Relaxed structures: Sr2Nb2O7

A uniaxial stress strained Sr2Nb2O7 along [001]. Positive strain is tensile. The atoms and the rest of the lattice relaxed, so that the only stress is the imposed one.

Sr2Nb2O7 (Cmc21), -0.8% uniaxial strain along [001], relaxed in r2SCAN (VASP):
{"group": "Cmc2_1", "cell": {"a": 3.975, "b": 26.951, "c": 5.69}, "sites": [["Nb", "4a", 0, 0.3385, 0.5277], ["Nb", "4a", 0, 0.4425, 0.9996], ["O", "4a", 0, 0.0485, 0.4772], ["O", "4a", 0, 0.1511, 0.9964], ["O", "4a", 0, 0.286, 0.314], ["O", "4a", 0, 0.2998, 0.7904], ["O", "4a", 0, 0.3904, 0.2082], ["O", "4a", 0, 0.407, 0.6984], ["O", "4a", 0, 0.4929, 0.2506], ["Sr", "4a", 0, 0.0519, 0.9964], ["Sr", "4a", 0, 0.2082, 0.5594]]}

Sr2Nb2O7 (Cmc21), -0.8% uniaxial strain along [001], relaxed in PBEsol (VASP):
{"group": "Cmc2_1", "cell": {"a": 3.962, "b": 26.917, "c": 5.643}, "sites": [["Nb", "4a", 0, 0.339, 0.5233], ["Nb", "4a", 0, 0.4434, 0.001], ["O", "4a", 0, 0.0479, 0.4815], ["O", "4a", 0, 0.1508, 0.9967], ["O", "4a", 0, 0.2867, 0.3055], ["O", "4a", 0, 0.2987, 0.785], ["O", "4a", 0, 0.3917, 0.2159], ["O", "4a", 0, 0.4067, 0.7027], ["O", "4a", 0, 0.4936, 0.2571], ["Sr", "4a", 0, 0.0525, 0.9971], ["Sr", "4a", 0, 0.2102, 0.5524]]}

Sr2Nb2O7 (Cmc21), -1.6% uniaxial strain along [001], relaxed in r2SCAN (VASP):
{"group": "Cmc2_1", "cell": {"a": 3.986, "b": 26.999, "c": 5.644}, "sites": [["Nb", "4a", 0, 0.3385, 0.5263], ["Nb", "4a", 0, 0.4428, 0.9994], ["O", "4a", 0, 0.0484, 0.4796], ["O", "4a", 0, 0.1513, 0.997], ["O", "4a", 0, 0.2861, 0.3115], ["O", "4a", 0, 0.2997, 0.7904], ["O", "4a", 0, 0.3908, 0.2096], ["O", "4a", 0, 0.4071, 0.6983], ["O", "4a", 0, 0.4931, 0.254], ["Sr", "4a", 0, 0.0522, 0.9948], ["Sr", "4a", 0, 0.2084, 0.5573]]}

Sr2Nb2O7 (Cmc21), -1.6% uniaxial strain along [001], relaxed in PBEsol (VASP):
{"group": "Cmc2_1", "cell": {"a": 3.972, "b": 26.961, "c": 5.598}, "sites": [["Nb", "4a", 0, 0.339, 0.5223], ["Nb", "4a", 0, 0.4437, 0.0005], ["O", "4a", 0, 0.0478, 0.4835], ["O", "4a", 0, 0.1511, 0.9971], ["O", "4a", 0, 0.2867, 0.3039], ["O", "4a", 0, 0.2987, 0.7858], ["O", "4a", 0, 0.3918, 0.2162], ["O", "4a", 0, 0.4068, 0.7018], ["O", "4a", 0, 0.4935, 0.2606], ["Sr", "4a", 0, 0.0528, 0.9953], ["Sr", "4a", 0, 0.2103, 0.5512]]}

Sr2Nb2O7 (Cmc21), -2.4% uniaxial strain along [001], relaxed in r2SCAN (VASP):
{"group": "Cmc2_1", "cell": {"a": 3.997, "b": 27.047, "c": 5.598}, "sites": [["Nb", "4a", 0, 0.3385, 0.5249], ["Nb", "4a", 0, 0.4431, 0.9993], ["O", "4a", 0, 0.0484, 0.4821], ["O", "4a", 0, 0.1516, 0.9979], ["O", "4a", 0, 0.2863, 0.3087], ["O", "4a", 0, 0.2994, 0.7899], ["O", "4a", 0, 0.391, 0.2111], ["O", "4a", 0, 0.4071, 0.6983], ["O", "4a", 0, 0.4931, 0.2573], ["Sr", "4a", 0, 0.0525, 0.9938], ["Sr", "4a", 0, 0.2087, 0.555]]}

Sr2Nb2O7 (Cmc21), -2.4% uniaxial strain along [001], relaxed in PBEsol (VASP):
{"group": "Cmc2_1", "cell": {"a": 3.982, "b": 27.004, "c": 5.552}, "sites": [["Nb", "4a", 0, 0.339, 0.5217], ["Nb", "4a", 0, 0.4439, 0], ["O", "4a", 0, 0.0479, 0.4848], ["O", "4a", 0, 0.1513, 0.9975], ["O", "4a", 0, 0.2867, 0.3029], ["O", "4a", 0, 0.2988, 0.7872], ["O", "4a", 0, 0.3917, 0.2158], ["O", "4a", 0, 0.407, 0.7003], ["O", "4a", 0, 0.4933, 0.2637], ["Sr", "4a", 0, 0.0531, 0.9937], ["Sr", "4a", 0, 0.2103, 0.5507]]}

Sr2Nb2O7 (Cmc21), -2.4% uniaxial strain along [001], other dimensions held, relaxed in r2SCAN (VASP):
{"group": "Cmc2_1", "cell": {"a": 3.965, "b": 26.905, "c": 5.598}, "sites": [["Nb", "4a", 0, 0.3381, 0.5263], ["Nb", "4a", 0, 0.4426, 0.9986], ["O", "4a", 0, 0.0485, 0.48], ["O", "4a", 0, 0.1515, 0.9966], ["O", "4a", 0, 0.2853, 0.3119], ["O", "4a", 0, 0.2995, 0.793], ["O", "4a", 0, 0.3899, 0.2079], ["O", "4a", 0, 0.4072, 0.6961], ["O", "4a", 0, 0.4928, 0.2564], ["Sr", "4a", 0, 0.0523, 0.9932], ["Sr", "4a", 0, 0.2078, 0.5582]]}

Sr2Nb2O7 (Cmc21), -2.4% uniaxial strain along [001], other dimensions held, relaxed in PBEsol (VASP):
{"group": "Cmc2_1", "cell": {"a": 3.952, "b": 26.874, "c": 5.552}, "sites": [["Nb", "4a", 0, 0.3385, 0.523], ["Nb", "4a", 0, 0.4434, 0.9995], ["O", "4a", 0, 0.0479, 0.4829], ["O", "4a", 0, 0.1512, 0.9961], ["O", "4a", 0, 0.2858, 0.3058], ["O", "4a", 0, 0.2988, 0.79], ["O", "4a", 0, 0.3908, 0.2133], ["O", "4a", 0, 0.407, 0.6984], ["O", "4a", 0, 0.4932, 0.2622], ["Sr", "4a", 0, 0.0528, 0.9933], ["Sr", "4a", 0, 0.2095, 0.5537]]}
